Relaxed structures: BaZrO3

Shear strain was applied to BaZrO3 between [100] and [001]. The strain is the decrease of the right angle between them, in hundredths of a radian. Only the atoms relaxed in the strained cells.

BaZrO3 (I4/mcm), relaxed in PBEsol (VASP):
{"group": "I4/mcm", "cell": {"a": 5.899, "c": 8.384}, "sites": [["Ba", "4b", 0, 0.5, 0.25], ["O", "4a", 0, 0, 0.25], ["O", "8h", 0.2256, 0.2744, 0.5], ["Zr", "4c", 0, 0, 0]]}

BaZrO3 (I4/mcm), relaxed in optPBE-vdW (VASP):
{"group": "I4/mcm", "cell": {"a": 5.982, "c": 8.477}, "sites": [["Ba", "4b", 0, 0.5, 0.25], ["O", "4a", 0, 0, 0.25], ["O", "8h", 0.2345, 0.2655, 0.5], ["Zr", "4c", 0, 0, 0]]}

BaZrO3 (I4/mcm), +2.25% shear strain between [100] and [001], relaxed in PBEsol (VASP):
{"group": "C2/c", "cell": {"a": 10.143, "b": 5.899, "c": 5.9, "beta": 124.27}, "sites": [["Ba", "4e", 0, 0.2502, 0.75], ["O", "4e", 0, 0.2315, 0.25], ["O", "8f", 0.2408, 0.4779, 0.2189], ["Zr", "4d", 0.25, 0.25, 0.5]]}

BaZrO3 (I4/mcm), +4.5% shear strain between [100] and [001], relaxed in PBEsol (VASP):
{"group": "C2/c", "cell": {"a": 10.035, "b": 5.899, "c": 5.901, "beta": 123.4}, "sites": [["Ba", "4e", 0, 0.2511, 0.75], ["O", "4e", 0, 0.2248, 0.25], ["O", "8f", 0.2372, 0.4791, 0.2168], ["Zr", "4d", 0.25, 0.25, 0.5]]}

BaZrO3 (I4/mcm), +4.5% shear strain between [100] and [001], relaxed in optPBE-vdW (VASP):
{"group": "C2/c", "cell": {"a": 10.156, "b": 5.982, "c": 5.984, "beta": 123.48}, "sites": [["Ba", "4e", 0, 0.251, 0.75], ["O", "4e", 0, 0.2302, 0.25], ["O", "8f", 0.2398, 0.4859, 0.2261], ["Zr", "4d", 0.25, 0.25, 0.5]]}

BaZrO3 (I4/mcm), +4.5% shear strain between [100] and [001], relaxed in r2SCAN (VASP):
{"group": "C2/c", "cell": {"a": 10.085, "b": 5.948, "c": 5.95, "beta": 123.53}, "sites": [["Ba", "4e", 0, 0.2508, 0.75], ["O", "4e", 0, 0.2335, 0.25], ["O", "8f", 0.2416, 0.4899, 0.2318], ["Zr", "4d", 0.25, 0.25, 0.5]]}

BaZrO3 (I4/mcm), +4.5% shear strain between [100] and [001], relaxed in WC (SIESTA):
{"group": "C2/c", "cell": {"a": 10.048, "b": 5.918, "c": 5.92, "beta": 123.48}, "sites": [["Ba", "4e", 0, 0.2512, 0.75], ["O", "4e", 0, 0.2295, 0.25], ["O", "8f", 0.2394, 0.4851, 0.2249], ["Zr", "4d", 0.25, 0.25, 0.5]]}

BaZrO3 (I4/mcm), +6.75% shear strain between [100] and [001], relaxed in PBEsol (VASP):
{"group": "C2/c", "cell": {"a": 9.927, "b": 5.899, "c": 5.903, "beta": 122.52}, "sites": [["Ba", "4e", 0, 0.2519, 0.75], ["O", "4e", 0, 0.2234, 0.25], ["O", "8f", 0.2362, 0.4787, 0.2156], ["Zr", "4d", 0.25, 0.25, 0.5]]}

BaZrO3 (I4/mcm), +6.75% shear strain between [100] and [001], relaxed in optPBE-vdW (VASP):
{"group": "C2/c", "cell": {"a": 10.046, "b": 5.982, "c": 5.986, "beta": 122.61}, "sites": [["Ba", "4e", 0, 0.2516, 0.75], ["O", "4e", 0, 0.2292, 0.25], ["O", "8f", 0.2392, 0.4844, 0.224], ["Zr", "4d", 0.25, 0.25, 0.5]]}

BaZrO3 (I4/mcm), +6.75% shear strain between [100] and [001], relaxed in r2SCAN (VASP):
{"group": "C2/c", "cell": {"a": 9.977, "b": 5.948, "c": 5.952, "beta": 122.66}, "sites": [["Ba", "4e", 0, 0.2513, 0.75], ["O", "4e", 0, 0.2332, 0.25], ["O", "8f", 0.2412, 0.4879, 0.2296], ["Zr", "4d", 0.25, 0.25, 0.5]]}

BaZrO3 (I4/mcm), +6.75% shear strain between [100] and [001], relaxed in WC (SIESTA):
{"group": "C2/c", "cell": {"a": 9.94, "b": 5.918, "c": 5.922, "beta": 122.6}, "sites": [["Ba", "4e", 0, 0.2519, 0.75], ["O", "4e", 0, 0.2271, 0.25], ["O", "8f", 0.2379, 0.483, 0.2216], ["Zr", "4d", 0.25, 0.25, 0.5]]}
